Relaxed structures: MgZn4Te5

Films of MgZn4Te5 with (11-20) faces were cut to different thicknesses. Each has the bulk's composition, and bare surfaces. Indices refer to the conventional cell of the ordered crystal (R3m). On the cubic axes of the simpler crystal in which Mg and Zn aren't told apart, (11-20) is of the type {110}. The in-plane lattice was held at the bulk's, and all atoms relaxed.

MgZn4Te5 (R3m), relaxed in r2SCAN:
{"group": "R3m", "cell": {"a": 4.365, "c": 53.745}, "sites": [["Mg", "3a", 0, 0, 0.5003], ["Te", "3a", 0, 0, 0.1472], ["Te", "3a", 0, 0, 0.35], ["Te", "3a", 0, 0, 0.5525], ["Te", "3a", 0, 0, 0.7486], ["Te", "3a", 0, 0, 0.9513], ["Zn", "3a", 0, 0, 0.0979], ["Zn", "3a", 0, 0, 0.3007], ["Zn", "3a", 0, 0, 0.6993], ["Zn", "3a", 0, 0, 0.9021]]}

The (11-20) surface of MgZn4Te5 (R3m), 4.3 Å film, relaxed in r2SCAN:
20
Lattice="18.0924 -0.0044 0 -1.0511 7.4868 0 0 0 15.1653" pbc="T T F"
Te 7.363 4.584 6.075
Te 11.262 1.165 6.37
Te 4.198 1.714 6.406
Te 14.61 3.856 6.377
Te -0.18 6.55 6.396
Zn 5.099 4.019 7.164
Zn 1.826 1.283 7.317
Zn 12.262 3.42 7.32
Zn 15.551 6.076 7.318
Mg 8.955 2.874 7.563
Mg 8.429 6.617 7.602
Zn 16.076 2.332 7.848
Zn 1.3 5.027 7.848
Zn 11.736 7.163 7.845
Zn 5.625 0.276 8.001
Te 15.136 0.112 8.789
Te 0.346 2.806 8.769
Te 10.737 4.909 8.795
Te 3.673 5.458 8.759
Te 7.889 0.841 9.09

The (11-20) surface of MgZn4Te5 (R3m), 4.3 Å film, relaxed in PBEsol:
20
Lattice="17.9815 0.0009 0 -1.0425 7.4281 0 0 0 15.1653" pbc="T T F"
Te 7.32 4.536 6.062
Te 11.191 1.166 6.364
Te 4.173 1.704 6.403
Te 14.521 3.828 6.37
Te -0.178 6.503 6.389
Zn 5.072 3.994 7.171
Zn 1.814 1.28 7.323
Zn 12.184 3.405 7.321
Zn 15.455 6.035 7.318
Mg 8.909 2.836 7.557
Mg 8.387 6.55 7.609
Zn 15.976 2.321 7.848
Zn 1.292 4.994 7.842
Zn 11.663 7.119 7.844
Zn 5.593 0.28 7.994
Te 15.043 0.114 8.795
Te 0.343 2.789 8.776
Te 10.669 4.88 8.802
Te 3.652 5.418 8.762
Te 7.841 0.822 9.104

The (11-20) surface of MgZn4Te5 (R3m), 6.5 Å film, relaxed in r2SCAN:
30
Lattice="18.0924 -0.0044 0 -1.0511 7.4868 0 0 0 17.3306" pbc="T T F"
Te 7.319 4.804 6.193
Te 11.823 0.45 6.338
Te 4.187 1.853 6.354
Te 14.938 3.425 6.358
Te 0 6.375 6.36
Mg 8.133 7.339 6.778
Zn 1.753 1.288 7.003
Zn 12.505 2.853 6.996
Zn 4.918 4.261 6.964
Zn 15.652 5.822 7.009
Zn 5.067 0.892 8.665
Te 7.734 1.204 8.665
Zn 15.825 2.444 8.665
Te 0.396 2.765 8.665
Mg 8.303 3.922 8.665
Te 11.116 4.311 8.665
Zn 0.905 5.405 8.665
Te 3.572 5.72 8.665
Zn 11.606 6.964 8.665
Te 14.281 7.289 8.665
Zn 1.753 1.288 10.327
Zn 12.505 2.853 10.334
Zn 15.652 5.822 10.322
Zn 4.918 4.261 10.367
Mg 8.133 7.339 10.552
Te 11.823 0.45 10.993
Te 4.187 1.853 10.977
Te 14.938 3.425 10.973
Te 0 6.375 10.97
Te 7.319 4.804 11.137

The (11-20) surface of MgZn4Te5 (R3m), 6.5 Å film, relaxed in PBEsol:
30
Lattice="17.9815 0.0009 0 -1.0425 7.4281 0 0 0 17.3306" pbc="T T F"
Te 7.271 4.752 6.183
Te 11.775 0.445 6.344
Te 4.164 1.835 6.362
Te 14.854 3.398 6.367
Te 0.01 6.318 6.368
Mg 8.098 7.274 6.804
Zn 1.743 1.278 7.027
Zn 12.433 2.839 7.022
Zn 4.887 4.231 6.986
Zn 15.565 5.78 7.032
Zn 5.02 0.894 8.665
Te 7.665 1.198 8.665
Zn 15.721 2.436 8.665
Te 0.382 2.753 8.665
Mg 8.23 3.91 8.665
Te 11.039 4.294 8.665
Zn 0.893 5.369 8.665
Te 3.54 5.686 8.665
Zn 11.536 6.921 8.665
Te 14.19 7.245 8.665
Zn 1.743 1.278 10.303
Zn 12.433 2.839 10.309
Zn 4.887 4.231 10.344
Zn 15.565 5.78 10.298
Mg 8.098 7.274 10.527
Te 11.775 0.445 10.987
Te 4.164 1.835 10.969
Te 14.854 3.398 10.964
Te 0.01 6.318 10.963
Te 7.271 4.752 11.148

The (11-20) surface of MgZn4Te5 (R3m), 8.7 Å film, relaxed in r2SCAN:
40
Lattice="18.0924 -0.0044 0 -1.0511 7.4868 0 0 0 19.4959" pbc="T T F"
Te 7.29 4.819 6.066
Te 11.844 0.446 6.299
Te 4.19 1.85 6.33
Te 14.956 3.418 6.324
Te -0.008 6.382 6.324
Mg 8.193 7.263 6.886
Zn 4.954 4.233 7.013
Zn 1.793 1.25 7.091
Zn 12.561 2.811 7.078
Zn 15.688 5.778 7.095
Mg 8.38 3.846 8.412
Zn 15.898 2.371 8.541
Zn 0.963 5.336 8.528
Zn 11.683 6.885 8.532
Zn 5.138 0.821 8.55
Te 7.783 1.164 8.726
Te 0.446 2.72 8.742
Te 11.162 4.259 8.718
Te 3.605 5.677 8.707
Te 14.324 7.241 8.74
Te 11.687 0.515 10.778
Te 4.131 1.934 10.789
Te 14.849 3.498 10.756
Te 7.258 4.908 10.77
Te -0.08 6.464 10.754
Zn 4.613 4.565 10.946
Zn 1.489 1.593 10.967
Zn 12.209 3.141 10.963
Zn 15.373 6.115 10.955
Mg 8.906 0.102 11.084
Zn 16.213 2.034 12.401
Zn 1.267 4.994 12.405
Zn 12.036 6.554 12.417
Zn 5.479 0.49 12.482
Mg 8.718 3.519 12.61
Te 0.517 2.639 13.172
Te 11.318 4.189 13.197
Te 3.665 5.593 13.166
Te 14.43 7.162 13.172
Te 7.815 1.075 13.43

The (11-20) surface of MgZn4Te5 (R3m), 8.7 Å film, relaxed in PBEsol:
40
Lattice="17.9815 0.0009 0 -1.0425 7.4281 0 0 0 19.4959" pbc="T T F"
Te 7.235 4.783 6.051
Te 11.789 0.441 6.314
Te 4.169 1.836 6.346
Te 14.873 3.389 6.339
Te -0.003 6.33 6.337
Zn 4.926 4.207 7.042
Mg 8.16 7.192 6.953
Zn 1.786 1.241 7.121
Zn 12.493 2.791 7.112
Zn 15.599 5.734 7.125
Mg 8.324 3.82 8.388
Zn 15.802 2.356 8.549
Zn 0.953 5.298 8.535
Zn 11.617 6.836 8.541
Zn 5.094 0.822 8.562
Te 11.095 4.233 8.736
Te 3.574 5.641 8.719
Te 7.716 1.16 8.762
Te 0.439 2.704 8.758
Te 14.236 7.19 8.757
Te 14.758 3.476 10.739
Te 7.195 4.874 10.733
Te -0.082 6.418 10.738
Te 11.617 0.519 10.76
Te 4.095 1.927 10.777
Zn 4.573 4.536 10.934
Zn 15.281 6.071 10.947
Zn 1.474 1.584 10.961
Zn 12.138 3.122 10.955
Mg 8.845 0.106 11.107
Zn 16.12 2.02 12.371
Zn 1.265 4.955 12.375
Zn 11.972 6.505 12.384
Zn 5.448 0.493 12.454
Mg 8.682 3.478 12.543
Te 3.648 5.55 13.15
Te 0.518 2.616 13.158
Te 11.267 4.155 13.182
Te 14.352 7.103 13.157
Te 7.756 1.069 13.445
